PbSn2ZnS4 (P4mm)

PbSn2ZnS4 was modelled from PbSn2ZnTe4 (P4mm; itself made from PbTe by substitution) by replacing Te by S.

Method
Structure relaxed by r2SCAN in the program VASP. Relaxed separately: PBEsol (VASP), the machine-learned potential PET-MAD-S 1.6 and SOGGA (VASP).

Computing times, on virtual CPUs of a shared AMD EPYC server
Method | k-points | One run
r2SCAN (VASP) | 10×10×4 | not given
r2SCAN (GPAW) | 10×10×4 | 8.8 min on 8 CPUs
PBEsol (VASP) | 10×10×4 | not given
SOGGA (VASP) | 10×10×4 | not given
HSE06 (VASP) | 10×10×4 | not given
PET-MAD-S 1.6 | n/a | under 1 s on 1 CPU
One run is the wall time to compute the 8-atom cell from scratch, at fixed geometry with those k-points, plus any analysis of its bands, orbitals and charges, which differs between methods. HSE06 (VASP) takes its exact exchange from every second k-point along each axis.

A machine-learned potential finds that this structure, once disturbed, distorts and gains at least 79 meV per atom. The formation energy's elemental references include the S8 molecule. SOGGA is a GGA for solids, which keeps the gradient expansion to second order.

Structure
The crystal is tetragonal (P4mm). Its primitive cell in extended XYZ format, in Å:
8
Lattice="4.0675 0 0 0 4.0675 0 0 0 11.4631" pbc="T T T"
Zn 0 0 2.794
Sn 0 0 8.849
Sn 2.034 2.034 0.219
S 0 0 0.267
S 2.034 2.034 2.796
S 0 0 5.121
S 2.034 2.034 8.779
Pb 2.034 2.034 5.563

Zn has 6 S at 2.33 to 2.88 Å; Pb has 6 S at 2.77 to 3.22 Å.

Properties
Property | Method and value
Formation energy (eV/atom) | r2SCAN gives −0.460, PBEsol gives −0.425, PET-MAD-S 1.6 gives −0.489, SOGGA gives −0.416
Volume per atom (Å³) | r2SCAN gives 23.71, PBEsol gives 22.70, PET-MAD-S 1.6 gives 23.74, SOGGA gives 22.25

It has no band gap in r2SCAN.

Stability
At 0 K, PET-MAD-S 1.6 finds it unstable, with imaginary vibration at the zone centre (down to 148i cm⁻¹).